Y2NiZnO6 (R-3)

The starting structure is a calculated one from the Alexandria database (agm002175103).

We optimised the atoms and lattice with plane-wave HSE06 in our DFT code, keeping the symmetry. For comparison we relaxed it with r2SCAN (our DFT code), the machine-learned potential CHGNet 0.3.0 and r2SCAN+rVV10 (our DFT code).

Computing times, on virtual CPUs of a shared AMD EPYC server
Method | k-points | One run
HSE06 (our DFT code) | 5×5×5 | 41 s on 2 CPUs
HSE06 (VASP) | 3×3×3 | not given
r2SCAN (our DFT code) | 5×5×5 | 25 s on 1 CPU
r2SCAN+rVV10 (our DFT code) | 5×5×5 | 11 s on 1 CPU
HISS (our DFT code) | 3×3×3 | 30 s on 1 CPU
CHGNet 0.3.0 | n/a | under 1 s on 1 CPU
One run is the wall time to compute the 10-atom cell from scratch, at fixed geometry with those k-points, plus any analysis of its bands, orbitals and charges, which differs between methods. Semilocal runs correct the energies, forces and stresses of HSE06 (VASP) and HISS (our DFT code) for a coarse k-mesh, and a single run's time leaves them out.

The properties listed below are for a state with no moment on Ni.

Trigonal, R-3 (No. 148, hexagonal axes), with a = 5.429 Å, c = 12.586 Å
O 18f (0.0276, 0.4223, 0.2505)
Ni 3b (0, 0, 1/2)
Zn 3a (0, 0, 0)
Y 6c (0, 0, 0.2604)

Y has 6 O at 2.22 to 2.48 Å; Zn has 6 O at 2.05 Å; Ni has 6 O at 1.85 Å.

Band gap (eV): HSE06 gives 2.73, r2SCAN gives 1.62, r2SCAN+rVV10 gives 1.62
Formation energy (eV/atom): HSE06 gives −2.351, r2SCAN gives −2.535, r2SCAN+rVV10 gives −2.604
Volume per atom (Å³): HSE06 gives 10.71, r2SCAN gives 10.69, CHGNet 0.3.0 gives 11.09, r2SCAN+rVV10 gives 10.58
Bulk modulus (GPa): CHGNet 0.3.0 gives 159
Harmonic-mean electron mass (m_e): r2SCAN gives 2.284, r2SCAN+rVV10 gives 2.302
Shear modulus (GPa): CHGNet 0.3.0 gives 46
Debye temperature from elasticity (K): CHGNet 0.3.0 gives 416
Highest TO phonon at Γ (cm⁻¹): CHGNet 0.3.0 gives 701

In HSE06 the gap is indirect. The hybrid HISS in our DFT code disagrees on the harmonic-mean electron mass, giving 1.473 m_e.

At 0 K, PBEsol in our DFT code finds no imaginary vibration at the zone centre.